Relaxed structures: Ag

The outermost plane of Ag on both faces of a (0001) film of Ag was replaced by Cu, In or Au. The film has 3 atoms in its cell. They relaxed, at the in-plane lattice that an earlier step gave it.

A (0001) film of Ag, about 7 Å thick, with Cu for the outermost Ag, relaxed in PBE (VASP):
3
Lattice="2.9167 0 0 -1.4584 2.526 0 0 0 17.7873" pbc="T T F"
Cu 0 0 6.77
Ag 1.458 0.842 8.894
Cu 0 0 11.018

A (0001) film of Ag, about 7 Å thick, with In for the outermost Ag, relaxed in PBE (VASP):
3
Lattice="2.9167 0 0 -1.4584 2.526 0 0 0 17.7873" pbc="T T F"
In 0 0 6.255
Ag 1.458 0.842 8.894
In 0 0 11.532

A (0001) film of Ag, about 7 Å thick, with Au for the outermost Ag, relaxed in PBE (VASP):
3
Lattice="2.9167 0 0 -1.4584 2.526 0 0 0 17.7873" pbc="T T F"
Au 0 0 6.496
Ag 1.458 0.842 8.894
Au 0 0 11.292
